Relaxed structures: LaTe3

A uniaxial stress strained LaTe3 along [010]. Positive strain is tensile. The atoms and the rest of the lattice relaxed, so that the only stress is the imposed one.

LaTe3 (Cmcm), relaxed in LDA (CP2K):
{"group": "Cmcm", "cell": {"a": 4.376, "b": 26.113, "c": 4.365}, "sites": [["La", "4c", 0, 0.1688, 0.75], ["Te", "4c", 0, 0.0703, 0.25], ["Te", "4c", 0, 0.2956, 0.75], ["Te", "4c", 0, 0.4295, 0.25]]}

LaTe3 (Cmcm), -1% uniaxial strain along [010], relaxed in PBE+D3(BJ) (VASP):
{"group": "Cmcm", "cell": {"a": 4.388, "b": 25.75, "c": 4.374}, "sites": [["La", "4c", 0, 0.1681, 0.75], ["Te", "4c", 0, 0.0681, 0.25], ["Te", "4c", 0, 0.2966, 0.75], ["Te", "4c", 0, 0.4316, 0.25]]}

LaTe3 (Cmcm), -1% uniaxial strain along [010], relaxed in LDA (CP2K):
{"group": "Cmcm", "cell": {"a": 4.382, "b": 25.858, "c": 4.369}, "sites": [["La", "4c", 0, 0.1685, 0.75], ["Te", "4c", 0, 0.0696, 0.25], ["Te", "4c", 0, 0.2959, 0.75], ["Te", "4c", 0, 0.4302, 0.25]]}

LaTe3 (Cmcm), +1% uniaxial strain along [010], relaxed in PBE+D3(BJ) (VASP):
{"group": "Cmcm", "cell": {"a": 4.376, "b": 26.271, "c": 4.368}, "sites": [["La", "4c", 0, 0.1686, 0.75], ["Te", "4c", 0, 0.0694, 0.25], ["Te", "4c", 0, 0.2958, 0.75], ["Te", "4c", 0, 0.4304, 0.25]]}

LaTe3 (Cmcm), +1% uniaxial strain along [010], relaxed in LDA (CP2K):
{"group": "Cmcm", "cell": {"a": 4.37, "b": 26.38, "c": 4.362}, "sites": [["La", "4c", 0, 0.1692, 0.75], ["Te", "4c", 0, 0.0712, 0.25], ["Te", "4c", 0, 0.2952, 0.75], ["Te", "4c", 0, 0.4286, 0.25]]}

LaTe3 (Cmcm), +2% uniaxial strain along [010], relaxed in PBE+D3(BJ) (VASP):
{"group": "Cmcm", "cell": {"a": 4.372, "b": 26.531, "c": 4.365}, "sites": [["La", "4c", 0, 0.1688, 0.75], ["Te", "4c", 0, 0.0702, 0.25], ["Te", "4c", 0, 0.2955, 0.75], ["Te", "4c", 0, 0.4297, 0.25]]}

LaTe3 (Cmcm), +2% uniaxial strain along [010], relaxed in LDA (CP2K):
{"group": "Cmcm", "cell": {"a": 4.366, "b": 26.641, "c": 4.36}, "sites": [["La", "4c", 0, 0.1696, 0.75], ["Te", "4c", 0, 0.0723, 0.25], ["Te", "4c", 0, 0.2948, 0.75], ["Te", "4c", 0, 0.4276, 0.25]]}

LaTe3 (Cmcm), +2% uniaxial strain along [010], other dimensions held, relaxed in PBE+D3(BJ) (VASP):
{"group": "Cmcm", "cell": {"a": 4.382, "b": 26.531, "c": 4.371}, "sites": [["La", "4c", 0, 0.1689, 0.75], ["Te", "4c", 0, 0.0703, 0.25], ["Te", "4c", 0, 0.2955, 0.75], ["Te", "4c", 0, 0.4295, 0.25]]}

LaTe3 (Cmcm), +2% uniaxial strain along [010], other dimensions held, relaxed in LDA (CP2K):
{"group": "Cmcm", "cell": {"a": 4.376, "b": 26.641, "c": 4.365}, "sites": [["La", "4c", 0, 0.1697, 0.75], ["Te", "4c", 0, 0.0725, 0.25], ["Te", "4c", 0, 0.2948, 0.75], ["Te", "4c", 0, 0.4274, 0.25]]}
